Relaxed structures: Nb3N

In Nb3N, one Nb atom in 24 (14-fold site) was replaced by Ti, Zr or Hf. All runs used one cell of 32 atoms, in which the atoms and the lattice relaxed.

Nb3N (Pnma), relaxed in HSE06:
{"group": "Pnma", "cell": {"a": 5.485, "b": 7.983, "c": 5.449}, "sites": [["N", "4a", 0, 0, 0], ["Nb", "4c", 0.0714, 0.25, 0.132], ["Nb", "8d", 0.1645, 0.0722, 0.6593]]}

Nb3N (Pnma), relaxed in HSEsol:
{"group": "Pnma", "cell": {"a": 5.452, "b": 7.934, "c": 5.417}, "sites": [["N", "4a", 0, 0, 0], ["Nb", "4c", 0.0719, 0.25, 0.1327], ["Nb", "8d", 0.1641, 0.0726, 0.659]]}

Ti substituting for Nb (14-fold site) in Nb3N (Pnma), 1 in 24, relaxed in r2SCAN:
32
Lattice="-5.5215 0 -5.4625 5.5236 0 -5.4646 0 -7.9921 0" pbc="T T T"
Ti 0.373 -5.994 -10.207
Nb -0.901 -3.413 -9.065
Nb -0.901 -0.583 -9.065
Nb -3.15 -1.998 -7.467
Nb 2.365 -1.998 -7.472
Nb 0.904 -7.4 -7.34
Nb 0.904 -4.588 -7.34
Nb -1.854 -7.404 -6.327
Nb 3.675 -7.402 -6.325
Nb -1.854 -4.584 -6.327
Nb 3.675 -4.586 -6.325
Nb -0.391 -1.998 -6.19
N -5.515 -7.966 -5.458
N -5.515 -4.022 -5.458
N 0.001 -3.996 -5.465
N 0.001 0 -5.465
Nb 0.399 -5.994 -4.736
Nb -3.672 -3.417 -4.599
Nb 1.857 -3.409 -4.601
Nb -3.672 -0.579 -4.599
Nb 1.857 -0.587 -4.601
Nb -0.903 -3.407 -3.594
Nb -0.903 -0.589 -3.594
Nb 3.15 -5.994 -3.463
Nb -2.353 -5.994 -3.448
N -2.761 -3.994 -2.731
N 2.76 -3.996 -2.731
N -2.761 -0.002 -2.731
N 2.76 0 -2.731
Nb 0.902 -7.403 -1.864
Nb 0.902 -4.585 -1.864
Nb -0.393 -1.998 -0.722

Ti substituting for Nb (14-fold site) in Nb3N (Pnma), 1 in 24, relaxed in PBEsol:
32
Lattice="-5.4889 0 -5.41 5.4918 0 -5.413 0 -7.9236 0" pbc="T T T"
Ti 0.382 -5.943 -10.106
Nb -0.897 -3.378 -8.978
Nb -0.897 -0.584 -8.978
Nb -3.138 -1.981 -7.388
Nb 2.346 -1.981 -7.393
Nb 0.901 -7.332 -7.271
Nb 0.901 -4.553 -7.271
Nb -1.842 -7.335 -6.265
Nb 3.655 -7.334 -6.264
Nb -1.842 -4.55 -6.265
Nb 3.655 -4.552 -6.264
Nb -0.396 -1.981 -6.137
N -5.483 -7.898 -5.405
N -5.483 -3.988 -5.405
N 0.001 -3.962 -5.413
N 0.001 0 -5.413
Nb 0.402 -5.943 -4.685
Nb -3.652 -3.382 -4.556
Nb 1.845 -3.374 -4.558
Nb -3.652 -0.58 -4.556
Nb 1.845 -0.588 -4.558
Nb -0.9 -3.373 -3.558
Nb -0.9 -0.589 -3.558
Nb -2.335 -5.943 -3.422
Nb 3.139 -5.943 -3.439
N -2.744 -3.96 -2.705
N 2.745 -3.962 -2.705
N -2.744 -0.002 -2.705
N 2.745 0.001 -2.705
Nb 0.898 -7.334 -1.848
Nb 0.898 -4.551 -1.848
Nb -0.393 -1.981 -0.721

Ti substituting for Nb (14-fold site) in Nb3N (Pnma), 1 in 24, relaxed in HSE06:
32
Lattice="-5.491 0 -5.4426 5.4913 0 -5.4429 0 -7.9608 0" pbc="T T T"
Ti 0.363 -5.971 -10.173
Nb -0.902 -3.405 -9.039
Nb -0.902 -0.575 -9.039
Nb -3.13 -1.99 -7.445
Nb 2.353 -1.99 -7.449
Nb 0.901 -7.377 -7.303
Nb 0.901 -4.565 -7.303
Nb -1.839 -7.381 -6.312
Nb 3.658 -7.379 -6.309
Nb -1.839 -4.56 -6.312
Nb 3.658 -4.563 -6.309
Nb -0.385 -1.99 -6.162
N -5.485 -7.937 -5.438
N -5.485 -4.004 -5.438
N 0.001 -3.98 -5.444
N 0.001 0 -5.444
Nb 0.393 -5.971 -4.72
Nb -3.656 -3.408 -4.573
Nb 1.842 -3.402 -4.576
Nb -3.656 -0.572 -4.573
Nb 1.842 -0.579 -4.576
Nb -0.902 -3.4 -3.589
Nb -0.902 -0.581 -3.589
Nb -2.347 -5.971 -3.432
Nb 3.131 -5.971 -3.442
N -2.745 -3.978 -2.721
N 2.744 -3.98 -2.719
N -2.745 -0.003 -2.721
N 2.744 0 -2.719
Nb 0.9 -7.38 -1.849
Nb 0.9 -4.562 -1.849
Nb -0.389 -1.99 -0.716

Ti substituting for Nb (14-fold site) in Nb3N (Pnma), 1 in 24, relaxed in HSEsol:
32
Lattice="-5.4536 0 -5.4104 5.4542 0 -5.411 0 -7.9098 0" pbc="T T T"
Ti 0.373 -5.932 -10.112
Nb -0.892 -3.381 -8.984
Nb -0.892 -0.574 -8.984
Nb -3.114 -1.977 -7.4
Nb 2.332 -1.977 -7.4
Nb 0.892 -7.326 -7.263
Nb 0.892 -4.538 -7.263
Nb -1.831 -7.33 -6.272
Nb 3.632 -7.329 -6.269
Nb -1.831 -4.535 -6.272
Nb 3.632 -4.536 -6.269
Nb -0.393 -1.977 -6.128
N -5.446 -7.885 -5.405
N -5.446 -3.98 -5.405
N -0.001 -3.955 -5.412
N -0.001 0 -5.412
Nb 0.393 -5.932 -4.69
Nb 1.831 -3.377 -4.551
Nb 1.831 -0.578 -4.551
Nb -3.627 -3.383 -4.547
Nb -3.627 -0.572 -4.547
Nb -0.893 -3.374 -3.565
Nb -0.893 -0.581 -3.565
Nb -2.324 -5.932 -3.412
Nb 3.115 -5.932 -3.429
N -2.726 -3.952 -2.704
N 2.725 -3.955 -2.705
N -2.726 -0.003 -2.704
N 2.725 0 -2.705
Nb 0.891 -7.329 -1.841
Nb 0.891 -4.536 -1.841
Nb -0.389 -1.977 -0.714

Zr substituting for Nb (14-fold site) in Nb3N (Pnma), 1 in 24, relaxed in r2SCAN:
32
Lattice="-5.5347 0 -5.4789 5.526 0 -5.47 0 -8.0468 0" pbc="T T T"
Zr 0.41 -6.035 -10.189
Nb -0.922 -3.422 -9.081
Nb -0.922 -0.601 -9.081
Nb -3.172 -2.012 -7.489
Nb 2.371 -2.012 -7.482
Nb 0.91 -7.464 -7.342
Nb 0.91 -4.606 -7.342
Nb -1.866 -7.456 -6.34
Nb 3.666 -7.463 -6.335
Nb -1.866 -4.614 -6.34
Nb 3.666 -4.607 -6.335
Nb -0.404 -2.012 -6.201
N -0.006 -4.023 -5.478
N -0.006 0 -5.478
Nb 0.391 -6.035 -4.748
Nb -3.668 -3.408 -4.613
Nb 1.849 -3.433 -4.608
Nb -3.668 -0.615 -4.613
Nb 1.849 -0.591 -4.608
Nb -0.907 -3.428 -3.607
Nb -0.907 -0.595 -3.607
Nb 3.115 -6.035 -3.456
Nb -2.322 -6.035 -3.438
N -2.76 -4.016 -2.743
N 2.759 -4.022 -2.732
N -2.76 -0.007 -2.743
N 2.759 -0.002 -2.732
Nb 0.892 -7.469 -1.884
Nb 0.892 -4.601 -1.884
Nb -0.398 -2.012 -0.736
N -0.004 -3.985 -0.012
N -0.004 -0.038 -0.012

Zr substituting for Nb (14-fold site) in Nb3N (Pnma), 1 in 24, relaxed in PBEsol:
32
Lattice="-5.4997 0 -5.4255 5.4931 0 -5.4187 0 -7.9762 0" pbc="T T T"
Zr 0.421 -5.982 -10.089
Nb -0.914 -3.386 -8.994
Nb -0.914 -0.602 -8.994
Nb -3.151 -1.994 -7.408
Nb 2.35 -1.994 -7.403
Nb 0.906 -7.394 -7.272
Nb 0.906 -4.571 -7.272
Nb -1.853 -7.385 -6.278
Nb 3.645 -7.392 -6.272
Nb -1.853 -4.579 -6.278
Nb 3.645 -4.573 -6.272
Nb -0.402 -1.994 -6.148
N -0.007 -3.988 -5.424
N -0.007 0 -5.424
Nb 0.394 -5.982 -4.696
Nb -3.648 -3.372 -4.569
Nb 1.837 -3.397 -4.563
Nb -3.648 -0.616 -4.569
Nb 1.837 -0.591 -4.563
Nb -0.905 -3.393 -3.571
Nb -0.905 -0.595 -3.571
Nb -2.305 -5.982 -3.409
Nb 3.108 -5.982 -3.429
N -2.745 -3.981 -2.716
N 2.744 -3.986 -2.707
N -2.745 -0.007 -2.716
N 2.744 -0.002 -2.707
Nb 0.889 -7.398 -1.868
Nb 0.889 -4.566 -1.868
Nb -0.4 -1.994 -0.74
N -0.004 -3.951 -0.013
N -0.004 -0.037 -0.013

Zr substituting for Nb (14-fold site) in Nb3N (Pnma), 1 in 24, relaxed in HSEsol:
32
Lattice="-5.4681 0 -5.4251 5.4592 0 -5.416 0 -7.9633 0" pbc="T T T"
Zr 0.405 -5.973 -10.087
Nb -0.914 -3.389 -8.999
Nb -0.914 -0.593 -8.999
Nb -3.136 -1.991 -7.414
Nb 2.341 -1.991 -7.411
Nb 0.899 -7.388 -7.264
Nb 0.899 -4.557 -7.264
Nb -1.841 -7.382 -6.282
Nb 3.623 -7.387 -6.279
Nb -1.841 -4.563 -6.282
Nb 3.623 -4.558 -6.279
Nb -0.394 -1.991 -6.144
N -0.006 -3.981 -5.423
N -0.006 -0.001 -5.423
Nb 0.392 -5.973 -4.702
Nb -3.627 -3.375 -4.561
Nb 1.825 -3.399 -4.556
Nb -3.627 -0.607 -4.561
Nb 1.825 -0.582 -4.556
Nb -0.898 -3.394 -3.579
Nb -0.898 -0.588 -3.579
Nb -2.291 -5.973 -3.402
Nb 3.082 -5.973 -3.416
N -2.728 -3.975 -2.716
N 2.725 -3.98 -2.704
N -2.728 -0.007 -2.716
N 2.725 -0.002 -2.704
Nb 0.882 -7.394 -1.861
Nb 0.882 -4.551 -1.861
Nb -0.397 -1.991 -0.731
N -0.004 -3.944 -0.012
N -0.004 -0.038 -0.012

Hf substituting for Nb (14-fold site) in Nb3N (Pnma), 1 in 24, relaxed in r2SCAN:
32
Lattice="-5.532 0 -5.4755 5.5249 0 -5.4682 0 -8.0368 0" pbc="T T T"
Hf 0.402 -6.028 -10.183
Nb -0.919 -3.421 -9.078
Nb -0.919 -0.598 -9.078
Nb -3.166 -2.009 -7.484
Nb 2.37 -2.009 -7.475
Nb 0.905 -7.451 -7.346
Nb 0.905 -4.604 -7.346
Nb 3.667 -7.451 -6.331
Nb -1.867 -7.447 -6.335
Nb -1.867 -4.608 -6.335
Nb 3.667 -4.604 -6.331
Nb -0.403 -2.009 -6.2
N -0.007 -4.018 -5.477
N -0.007 0 -5.477
Nb 0.394 -6.028 -4.748
Nb -3.666 -3.408 -4.607
Nb 1.849 -3.428 -4.607
Nb -3.666 -0.61 -4.607
Nb 1.849 -0.59 -4.607
Nb -0.906 -3.424 -3.605
Nb -0.906 -0.594 -3.605
Nb 3.129 -6.028 -3.458
Nb -2.328 -6.028 -3.436
N -2.759 -4.01 -2.737
N 2.758 -4.017 -2.732
N -2.759 -0.008 -2.737
N 2.758 -0.001 -2.732
Nb 0.893 -7.456 -1.884
Nb 0.893 -4.599 -1.884
Nb -0.392 -2.009 -0.731
N 0.002 -3.995 -0.008
N 0.002 -0.024 -0.008

Hf substituting for Nb (14-fold site) in Nb3N (Pnma), 1 in 24, relaxed in PBEsol:
32
Lattice="-5.4972 0 -5.4226 5.4921 0 -5.4173 0 -7.9681 0" pbc="T T T"
Hf 0.41 -5.976 -10.081
Nb -0.912 -3.385 -8.991
Nb -0.912 -0.599 -8.991
Nb -3.149 -1.992 -7.404
Nb 2.348 -1.992 -7.399
Nb 0.902 -7.383 -7.276
Nb 0.902 -4.569 -7.276
Nb -1.853 -7.378 -6.274
Nb 3.646 -7.382 -6.27
Nb -1.853 -4.574 -6.274
Nb 3.646 -4.57 -6.27
Nb -0.402 -1.992 -6.146
N -0.006 -3.984 -5.424
N -0.006 0 -5.424
Nb 0.398 -5.976 -4.696
Nb -3.646 -3.373 -4.565
Nb 1.838 -3.393 -4.563
Nb -3.646 -0.611 -4.565
Nb 1.838 -0.591 -4.563
Nb -0.903 -3.391 -3.569
Nb -0.903 -0.594 -3.569
Nb -2.312 -5.976 -3.41
Nb 3.117 -5.976 -3.431
N -2.743 -3.976 -2.712
N 2.743 -3.983 -2.707
N -2.743 -0.008 -2.712
N 2.743 -0.001 -2.707
Nb 0.89 -7.388 -1.867
Nb 0.89 -4.565 -1.867
Nb -0.397 -1.992 -0.734
N 0.001 -3.959 -0.01
N 0.001 -0.025 -0.01

Hf substituting for Nb (14-fold site) in Nb3N (Pnma), 1 in 24, relaxed in HSE06:
32
Lattice="-5.5005 0 -5.4573 5.4906 0 -5.4472 0 -8.0056 0" pbc="T T T"
Hf 0.39 -6.004 -10.141
Nb -0.921 -3.412 -9.053
Nb -0.921 -0.591 -9.053
Nb -3.149 -2.001 -7.464
Nb 2.358 -2.001 -7.457
Nb 0.901 -7.428 -7.31
Nb 0.901 -4.58 -7.31
Nb -1.851 -7.425 -6.321
Nb 3.649 -7.428 -6.318
Nb -1.851 -4.583 -6.321
Nb 3.649 -4.58 -6.318
Nb -0.395 -2.001 -6.175
N -0.007 -4.002 -5.456
N -0.007 0 -5.456
Nb 0.388 -6.004 -4.733
Nb -3.649 -3.399 -4.584
Nb 1.834 -3.421 -4.583
Nb -3.649 -0.604 -4.584
Nb 1.834 -0.582 -4.583
Nb -0.903 -3.416 -3.601
Nb -0.903 -0.587 -3.601
Nb -2.318 -6.004 -3.42
Nb 3.1 -6.004 -3.436
N -2.743 -3.995 -2.73
N 2.74 -4.002 -2.72
N -2.743 -0.008 -2.73
N 2.74 -0.001 -2.72
Nb 0.889 -7.434 -1.87
Nb 0.889 -4.574 -1.87
Nb -0.391 -2.001 -0.726
N 0.001 -3.974 -0.009
N 0.001 -0.029 -0.009

Hf substituting for Nb (14-fold site) in Nb3N (Pnma), 1 in 24, relaxed in HSEsol:
32
Lattice="-5.4646 0 -5.4247 5.4555 0 -5.4155 0 -7.9557 0" pbc="T T T"
Hf 0.395 -5.967 -10.081
Nb -0.91 -3.388 -8.998
Nb -0.91 -0.59 -8.998
Nb -3.131 -1.989 -7.418
Nb 2.334 -1.989 -7.411
Nb 0.892 -7.379 -7.268
Nb 0.892 -4.555 -7.268
Nb -1.842 -7.375 -6.282
Nb 3.623 -7.379 -6.279
Nb -1.842 -4.558 -6.282
Nb 3.623 -4.555 -6.279
Nb -0.399 -1.989 -6.139
N -0.007 -3.978 -5.423
N -0.007 0 -5.423
Nb 0.389 -5.967 -4.7
Nb -3.622 -3.375 -4.56
Nb 1.826 -3.397 -4.558
Nb -3.622 -0.603 -4.56
Nb 1.826 -0.581 -4.558
Nb -0.895 -3.392 -3.577
Nb -0.895 -0.586 -3.577
Nb -2.299 -5.967 -3.403
Nb 3.087 -5.967 -3.422
N -2.726 -3.971 -2.714
N 2.723 -3.977 -2.705
N -2.726 -0.007 -2.714
N 2.723 -0.001 -2.705
Nb 0.882 -7.385 -1.86
Nb 0.882 -4.549 -1.86
Nb -0.393 -1.989 -0.726
N 0.001 -3.95 -0.009
N 0.001 -0.028 -0.009
